Crystal record: K2NaNbO4 (I-4)

The starting structure is a calculated one from the Alexandria database (agm004761371).

Our DFT code relaxed the cell in PBEsol, with our DFT code's soft PAW datasets, plane waves to 420 eV, Gaussian smearing of 0.02 eV. That geometry also served for the hybrid HSE06 (VASP) and the hybrid HISS+SOC (our DFT code).

Computing times, on virtual CPUs of a shared Intel Xeon server
Method | k-points | One run
PBEsol (our DFT code) | 6×6×6 | 60 s on 1 CPU
r2SCAN (Quantum ESPRESSO) | 6×6×6 | not given
MVS (VASP) | 6×6×6 | not given
HISS+SOC (our DFT code) | 3×3×3 | 4.3 min on 2 CPUs
HSE06 (VASP) | 3×3×3 | not given
HSE06+BSE (VASP) | 5×5×5 | not given
One run is the wall time to compute the 8-atom cell from scratch, at fixed geometry with those k-points, plus any analysis of its bands, orbitals and charges, which differs between methods. The time of a method with +BSE in its name includes its semilocal bands and screening, but not the run whose gap it borrows.

HISS is a doubly range-separated hybrid on PBE, with exact exchange only at middle range.

Property | Method and value
Band gap (eV) | PBEsol gives 3.92, HSE06 gives 5.51, HISS+SOC gives 6.29
Formation energy (eV/atom) | PBEsol gives −2.208
Volume per atom (Å³) | PBEsol gives 18.93
Mean static permittivity | PBEsol gives 6.4
Bulk modulus (GPa) | PBEsol gives 32
Harmonic-mean electron mass (m_e) | PBEsol gives 0.640

In PBEsol the gap is direct; the valence edge is mainly O p; the conduction edge is mainly K s and O s. r2SCAN in our DFT code has no result, as it relaxes the parent to another structure. Excitons were added by the Bethe-Salpeter equation (HSE06+BSE, in VASP), on r2SCAN bands moved rigidly to the gap of HSE06. In tests, such excitons' binding energies lay 10 to 90% above those of published calculations. The ions are held still. In a polar crystal their screening weakens the real binding, at times severalfold if it is well under 1 eV. The equation's k-mesh and limited bands can put its refractive index 5% off, or 10% near the absorption edge. HSE06's gap is often 1 to 3 eV too narrow in a wide-gap crystal, and about 1 eV in a thin film, which puts the excitons too low by as much, and an index up to 15% too high. In HSE06+BSE, the lowest direct exciton's binding energy is 1.71 eV, the lowest bright exciton's energy is 4.17 eV and the mean refractive index at 589 nm is 1.72. The binding energy counts from the smallest direct gap, and that exciton is dark or weak.

At 0 K, PBEsol finds no imaginary vibration at the zone centre.

The crystal is tetragonal (I-4). Its primitive cell in JSON:
{"lattice_angstrom": [[-2.8586, 2.8586, 4.6342], [2.8586, -2.8586, 4.6342], [2.8586, 2.8586, -4.6342]], "species": ["O", "O", "O", "O", "Na", "K", "K", "Nb"], "fractional": [[0.4726, 0.9259, 0.1227], [0.0741, 0.1968, 0.5467], [0.8032, 0.3499, 0.8773], [0.6501, 0.5274, 0.4533], [0.5, 0.5, 0.0], [0.0, 0.0, 0.0], [0.25, 0.75, 0.5], [0.75, 0.25, 0.5]]}